Triclinic LiCuGeSe3 from first principles

LiCuGeSe3 was derived from Cu2GeSe3 (Cc) by making a 1 + 1 superlattice of Cu and Li (001) planes.

Method
The geometry is from PBEsol (GPAW, 550 eV cutoff). Single-point runs followed with the hybrid HSE06 (VASP) and r2SCAN (VASP). Values from the machine-learned potential PET-OMAD-S follow a separate relaxation.

Computing times, on virtual CPUs of a shared Intel Xeon server
Method | k-points | One run
PBEsol (GPAW) | 5×5×4 | 3.8 min on 4 CPUs
r2SCAN (VASP) | 5×5×4 | not given
TM (VASP) | 5×5×4 | not given
HSE06 (VASP) | 3×3×2 | not given
HSE12s (VASP) | 3×3×2 | not given
PET-OMAD-S | n/a | under 1 s on 1 CPU
One run is the wall time to compute the 12-atom cell from scratch, at fixed geometry with those k-points, plus any analysis of its bands, orbitals and charges, which differs between methods.

Structure
The crystal is triclinic (P1). Its primitive cell in POSCAR format:
LiCuGeSe3
1.0
6.8051 -0.0051 0.0664
-3.4066 6 -0.0553
-2.2034 -0.0221 6.4764
Li Cu Ge Se
2 2 2 6
Direct
0.0933 0.1809 0.0022
0.7351 0.4972 0.9979
0.911 0.8271 0.5025
0.2353 0.507 0.4897
0.3853 0.8271 0.9743
0.5546 0.1663 0.4775
0.6874 0.1544 0.8544
0.5325 0.8271 0.3631
0.8592 0.4935 0.3779
0.367 0.5175 0.8558
0.0284 0.835 0.8714
0.189 0.1668 0.3844

Li has 4 Se at 2.45 to 2.55 Å; Cu has 4 Se at 2.38 to 2.45 Å; Ge has 4 Se at 2.33 to 2.53 Å.

Properties
Band gap (eV): PBEsol gives 0.16, HSE06 gives 1.13, r2SCAN gives 0.40
Formation energy (eV/atom): PBEsol gives −0.483, PET-OMAD-S gives −0.487
Volume per atom (Å³): PBEsol gives 22.10, PET-OMAD-S gives 21.85
Bulk modulus (GPa): PET-OMAD-S gives 47
Harmonic-mean electron mass (m_e): r2SCAN gives 0.099
Harmonic-mean hole mass (m_e): r2SCAN gives 0.26

The PBEsol gap is so narrow that the bands may be crossed or inverted.

Stability
At 0 K, PET-OMAD-S finds no imaginary vibration at the zone centre.